Relaxed structures: In2Ga3P3As2

One point defect at a time was put into In2Ga3P3As2: P vacancy (next to 1 Ga and 3 In); In-on-Ga antisite (next to 1 As and 3 P). The perfect cell has 30 atoms. Its lattice was held, and the atoms relaxed.

In2Ga3P3As2 (Cm), relaxed in LDA (SIESTA):
{"group": "Cm", "cell": {"a": 13.298, "b": 4.013, "c": 9.808, "beta": 119.29}, "sites": [["As", "2a", 0.2899, 0.5, 0.94], ["As", "2a", 0.4008, 0, 0.3358], ["Ga", "2a", 0.1042, 0.5, 0.4054], ["Ga", "2a", 0.1935, 0, 0.7898], ["Ga", "2a", 0.2978, 0.5, 0.1941], ["In", "2a", 0.0066, 0, 0.0117], ["In", "2a", 0.3969, 0, 0.599], ["P", "2a", 0.0061, 0, 0.7546], ["P", "2a", 0.1136, 0.5, 0.172], ["P", "2a", 0.1906, 0, 0.5476]]}

A neutral P vacancy (next to 1 Ga and 3 In) in In2Ga3P3As2 (Cm), 30-atom cell, spin-polarized, relaxed in PBE (VASP):
29
Lattice="6.7731 -6.1309 0.0158 6.7731 6.1309 0.0158 -4.9056 0 8.7027" pbc="T T T"
In 6.586 2.044 0.27
As 9.353 -1.976 0.492
As 2.579 -0.068 0.476
As 9.318 2.044 0.587
Ga 2.788 2.044 1.718
Ga 3.196 -2.068 1.892
Ga 9.969 0.024 1.908
P 5.546 -1.898 2.202
P 5.546 5.986 2.202
In 6.194 0.416 3.369
In 6.194 3.671 3.369
In 6.199 -4.087 3.474
P 1.958 -2.071 3.947
P 8.732 0.028 3.963
P 1.996 2.044 3.953
Ga 2.463 -4.087 5.198
Ga 2.444 -0.022 5.214
Ga 2.444 4.11 5.214
As 4.888 0.028 5.73
As 4.888 4.06 5.73
As 4.889 -4.087 5.79
Ga 5.629 -2.027 6.972
Ga -1.144 -0.017 6.956
Ga 5.522 2.044 7.048
P 1.16 -4.087 7.23
P 1.211 0.07 7.275
P 1.211 4.017 7.275
In 1.794 -2.028 8.616
In 8.567 -0.016 8.632

A neutral P vacancy (next to 1 Ga and 3 In) in In2Ga3P3As2 (Cm), 30-atom cell, spin-polarized, relaxed in LDA (SIESTA):
29
Lattice="6.6489 -6.0194 0.0145 6.6489 6.0194 0.0145 -4.8169 0 8.5439" pbc="T T T"
In 6.379 2.006 0.302
As 9.188 -1.939 0.472
As 2.539 -0.068 0.457
As 9.085 2.006 0.587
Ga 2.933 2.006 1.664
Ga 3.125 -2.027 1.849
Ga 9.773 0.02 1.863
P 5.444 -1.849 2.172
P 5.444 5.862 2.172
In 6.07 0.445 3.313
In 6.07 3.568 3.313
In 6.109 -4.013 3.401
P 1.995 2.006 3.84
P 1.907 -2.027 3.878
P 8.556 0.02 3.893
Ga 2.415 -4.013 5.106
Ga 2.395 -0.002 5.111
Ga 2.395 4.015 5.111
As 4.792 0.029 5.617
As 4.792 3.984 5.617
As 4.806 -4.013 5.677
Ga 5.523 -1.981 6.837
Ga -1.126 -0.025 6.823
Ga 5.382 2.006 6.934
P 1.115 -4.013 7.104
P 1.192 0.074 7.15
P 1.192 3.939 7.15
In 1.771 -1.996 8.467
In 8.419 -0.011 8.482

A neutral In-on-Ga antisite (next to 1 As and 3 P) in In2Ga3P3As2 (Cm), 30-atom cell, relaxed in PBE (VASP):
30
Lattice="6.7731 -6.1309 0.0158 6.7731 6.1309 0.0158 -4.9056 0 8.7027" pbc="T T T"
As 9.339 -2.023 0.521
As 9.339 2.023 0.521
As 2.511 0 0.552
Ga 3.113 -2.068 1.81
Ga 3.113 2.068 1.81
Ga 9.92 0 1.86
P 5.46 -2.042 2.157
P 12.267 0 2.174
P 5.46 2.042 2.157
In 6.172 -4.073 3.503
In 6.229 0 3.477
In 6.172 4.073 3.503
P 1.935 -2.161 3.877
P 1.935 2.161 3.877
P 8.761 0 3.952
Ga 2.447 -4.115 5.186
In 2.443 0 5.178
Ga 2.447 4.115 5.186
As 4.86 -4.092 5.808
As 4.994 0 5.807
As 4.86 4.092 5.808
Ga 5.6 -2.055 7.035
Ga 5.6 2.055 7.035
Ga -1.253 0 7.059
P 1.198 -4.074 7.225
P 1.198 4.074 7.225
P 1.1 0 7.336
In 1.836 -2.052 8.649
In 8.584 0 8.631
In 1.836 2.052 8.649

A neutral In-on-Ga antisite (next to 1 As and 3 P) in In2Ga3P3As2 (Cm), 30-atom cell, relaxed in LDA (SIESTA):
30
Lattice="6.6489 -6.0194 0.0145 6.6489 6.0194 0.0145 -4.8169 0 8.5439" pbc="T T T"
As 9.169 -1.985 0.51
As 2.461 0 0.538
As 9.169 1.985 0.51
Ga 3.05 -2.027 1.767
Ga 9.734 0 1.819
Ga 3.05 2.027 1.767
P 5.359 -2.005 2.119
P 12.044 0 2.134
P 5.359 2.005 2.119
In 6.058 -4 3.447
In 6.116 0 3.418
In 6.058 4 3.447
P 1.9 -2.122 3.804
P 1.9 2.122 3.804
P 8.601 0 3.878
Ga 2.405 -4.041 5.089
In 2.398 0 5.079
Ga 2.405 4.041 5.089
As 4.769 -4.018 5.704
As 4.9 0 5.701
As 4.769 4.018 5.704
Ga 5.492 -2.019 6.905
Ga -1.233 0 6.928
Ga 5.492 2.019 6.905
P 1.175 -3.998 7.092
P 1.175 3.998 7.092
P 1.082 0 7.203
In 1.808 -2.016 8.495
In 8.425 0 8.47
In 1.808 2.016 8.495
